Ti6Ni16Ge7 (Fm-3m)

The starting structure is Materials Project mp-582759.

VASP relaxed the atoms and the lattice in PBE, with PBE PAW potentials (Ti_pv, Ni_pv, Ge_d), a 520 eV cutoff, Gaussian smearing of 0.1 eV and 4×4×4 k-points along the computed cell's own vectors. The spins are collinear and spin–orbit coupling is left out, so no moment has an orbital part. An atom's moment is the part within a sphere round it, so the atoms' moments needn't add up to the cell's.

Computing times, on virtual CPUs of a shared server
Method | k-points | Work | Runs | Total CPU time
PBE (VASP) | 4×4×4 | 1 cell of 29 atoms, relaxed | 2 | 1.8 h
A total includes any relaxation, mostly from another method's geometry, and further runs for band edges, spin states, other properties or references, whose cells and meshes can differ.

The PBE formation energy is against the pure elements, each relaxed by the same method, and has no fitted corrections. In a test on known compounds, such values lay typically 0.05 eV per atom from measured enthalpies, and over 0.18 in one case of ten. It doesn't show whether the crystal is stable against other compounds.

The crystal is cubic, Fm-3m (No. 225), with a = 11.385 Å. These and the sites are of the conventional cell, and the computed one has 29 atoms.

Element | Site | Position | Spin moment in PBE (μB)
Ti | 24e | 0, 0, 0.2000 | 0.00
Ni | 32f | 0.1181, 0.1181, 0.3819 | 0.00
Ni | 32f | 0.1651, 0.1651, 0.1651 | 0.00
Ge | 24d | 0, 1/4, 1/4 | 0.00
Ge | 4b | 0, 0, 1/2 | 0.00

Property | Method and value
Net spin moment of the 29-atom cell | PBE gives 0.00 μB
Formation energy | PBE gives −0.488 eV/atom
Volume | PBE gives 12.72 Å³ per atom

In PBE the state given has no atom with a moment of 0.1 μB or more, and no gap or one of under 0.1 eV. Its spins started with sizes of 1.5 μB on Ni. The crystal was relaxed from a start with parallel spins. No antiparallel start was tried, and one might keep its moments. The relaxation kept the symmetry of the atoms and their starting spins. Any distortions of under 0.02 Å were then averaged out.